CaCuP (Amm2)

This crystal was modelled from CaPtP (Pmc21) by replacing Pt by Cu.

Structure relaxed by r2SCAN in our DFT code. Relaxed separately: the hybrid HSE06 (our DFT code), PBEsol (our DFT code) and the machine-learned potential PET-OMat-S.

Computing times, on virtual CPUs of a shared AMD EPYC server
Method | k-points | One run
r2SCAN (our DFT code) | 7×4×5 | 96 s on 1 CPU
r2SCAN (VASP) | 7×4×5 | not given
PBEsol (our DFT code) | 7×4×5 | 71 s on 1 CPU
r2SCAN (our DFT code, second run) | 7×4×5 | 73 s on 1 CPU
HSE06 (our DFT code) | 7×4×5 | 73 s on 6 CPUs
HSE03 (our DFT code) | 7×4×5 | 74 s on 6 CPUs
PET-OMat-S | n/a | under 1 s on 1 CPU
One run is the wall time to compute the 12-atom cell from scratch, at fixed geometry with those k-points, plus any analysis of its bands, orbitals and charges, which differs between methods.

To within 0.02 Å, the relaxed crystal has the higher symmetry P-6m2. In a test of crystals so near a higher symmetry, about one in twenty had stopped over 1 meV per atom short of its minimum. The formation energy's elemental references include orthorhombic P. HSE06 tends to make a metal's bands too wide and its moments too large, so a GGA is often nearer to measurement. The density of states is a broadened average over interpolated bands, and can be 20% or more from the value at the Fermi level itself.

Method | Formation energy (eV/atom) | Volume per atom (Å³) | Bulk modulus (GPa) | Density of states within 0.4 eV of E_F (states/eV per atom)
r2SCAN | −0.964 | 18.53 | n/a | 0.23
HSE06 | −0.913 | 18.84 | n/a | 0.14
PBEsol | −0.877 | 18.07 | n/a | 0.26
PET-OMat-S | −0.844 | 18.69 | 73 | n/a

It has no band gap in r2SCAN. It has none in HSE06 or HSE03 either.

A sample of this composition has been made, with a cell that fits P63/mmc (Quinn et al., 2023).

At 0 K, PET-OMat-S finds no imaginary vibration in a supercell of 48 atoms.

The crystal is orthorhombic (Amm2). Its 12-atom cell in fractional coordinates:
a, b, c = 4.088, 7.919, 6.868 Å; α, β, γ = 90°, 90°, 90°
P 0.5 0.125 0.7084
P 0.5 0.875 0.2084
P 0.5 0.375 0.2084
P 0.5 0.625 0.7084
Ca 0 0.125 0.0417
Ca 0 0.875 0.5417
Ca 0 0.375 0.5417
Ca 0 0.625 0.0417
Cu 0.5 0.125 0.3752
Cu 0.5 0.875 0.8752
Cu 0.5 0.375 0.8752
Cu 0.5 0.625 0.3752